Relaxed structures: LaErCu2Si2

In LaErCu2Si2, every Cu atom was replaced by Li, Zn or Ag. Each began in the structure of LaErCu2Si2, and the atoms and the lattice relaxed within its symmetry.

LaErLi2Si2 (P-3m1), spin-polarized, relaxed in r2SCAN:
{"group": "P-3m1", "cell": {"a": 4.442, "c": 7.429}, "sites": [["Er", "1b", 0, 0, 0.5], ["La", "1a", 0, 0, 0], ["Li", "2d", "1/3", "2/3", 0.3039], ["Si", "2d", "1/3", "2/3", 0.7273]]}

LaErAg2Si2 (P-3m1), spin-polarized, unstable to distortion according to a learned potential, relaxed in r2SCAN:
{"group": "P-3m1", "cell": {"a": 4.408, "c": 7.841}, "sites": [["Ag", "2d", "1/3", "2/3", 0.2787], ["Er", "1b", 0, 0, 0.5], ["La", "1a", 0, 0, 0], ["Si", "2d", "1/3", "2/3", 0.7404]]}

LaErLi2Si2 (P-3m1), held on the lattice of LaErCu2Si2, spin-polarized, relaxed in PBEsol:
{"group": "P-3m1", "cell": {"a": 4.151, "c": 7.694}, "sites": [["Er", "1b", 0, 0, 0.5], ["La", "1a", 0, 0, 0], ["Li", "2d", "1/3", "2/3", 0.2939], ["Si", "2d", "1/3", "2/3", 0.7326]]}

LaErLi2Si2 (P-3m1), held on the lattice of LaErCu2Si2, spin-polarized, relaxed in r2SCAN:
{"group": "P-3m1", "cell": {"a": 4.165, "c": 7.847}, "sites": [["Er", "1b", 0, 0, 0.5], ["La", "1a", 0, 0, 0], ["Li", "2d", "1/3", "2/3", 0.2911], ["Si", "2d", "1/3", "2/3", 0.7299]]}
